Crystal record: Mg2ZrMnN4 (P2/m)

Mg2ZrMnN4 was built from Mg2ZrTiN4 (P2/m) by replacing Ti by Mn.

The geometry is from r2SCAN (VASP, 520 eV cutoff) under symmetry constraints. Single-point runs followed with the hybrid HSE06 (VASP) and PBEsol+SOC (VASP). Values from PBEsol (VASP) follow a separate relaxation.

Computing times, on virtual CPUs of a shared Intel Xeon server
Method | k-points | One run
r2SCAN (VASP) | 8×12×8 | not given
PBEsol (VASP) | 8×12×8 | not given
PBEsol+SOC (VASP) | 8×12×8 | not given
LAK (VASP) | 8×12×8 | not given
MS-PBEl (VASP) | 8×12×8 | not given
HSE06 (VASP) | 4×7×4 | not given
PBEsol+DMFT (w2dynamics) | 12×8×8 | 12 min on 8 CPUs
One run is the wall time to compute the 8-atom cell from scratch, at fixed geometry with those k-points, plus any analysis of its bands, orbitals and charges, which differs between methods. DMFT's k-points and times are for primitive cells, which can have fewer atoms, and one run covers its bands and all the iterations of its loop.

The formation energy's elemental references include antiferromagnetic fcc Mn. Bulk Mg2ZrMnN4 was computed with parallel spins. At its relaxed geometry under PBEsol, one antiparallel start ends within 15 meV per magnetic atom, so the true order is left open.

Band gap (eV): r2SCAN gives 0.48, HSE06 gives 0.73, PBEsol gives 0.00, PBEsol+SOC gives 0.00
Formation energy (eV/atom): r2SCAN gives −1.188, PBEsol gives −1.045
Spin moment per atom (μB): r2SCAN gives 0.38, HSE06 gives 0.38, PBEsol gives 0.37, PBEsol+SOC gives 0.38
Volume per atom (Å³): r2SCAN gives 10.33, PBEsol gives 10.18
Harmonic-mean electron mass (m_e): r2SCAN gives 0.481
Harmonic-mean hole mass (m_e): r2SCAN gives 0.55

In r2SCAN the valence edge is mainly N p; the conduction edge is mainly Mn d. Dynamical mean-field theory (PBEsol+DMFT in w2dynamics; U = 6.8 eV and J = 0.76 eV on Mn d; a static U of 6 eV on N p) describes the paramagnet at 600 K. Such results depend on U and J, and a gap is typically 0.6 eV off. The paramagnet is an insulator, whose states are 30% Mn d just below the gap and 61% just above. It has a gap of about 1.2 eV and unscreened d moments of up to 3.0 μB.

At 0 K, the machine-learned potential SevenNet-0 finds no imaginary vibration in a supercell of 64 atoms.

The crystal is monoclinic (P2/m). Its primitive cell in fractional coordinates:
a, b, c = 5.362, 3.097, 5.274 Å; α, β, γ = 90°, 109.36°, 90°
N 0.2607 0 0.7426
N 0.7393 0 0.2574
N 0.2689 0.5 0.2719
N 0.7311 0.5 0.7281
Mg 0 0 0
Mg 0 0.5 0.5
Mn 0.5 0 0.5
Zr 0.5 0.5 0

Mg has 6 N at 2.16 to 2.27 Å; Zr has 6 N at 2.18 Å; Mn has 6 N at 2.09 to 2.10 Å.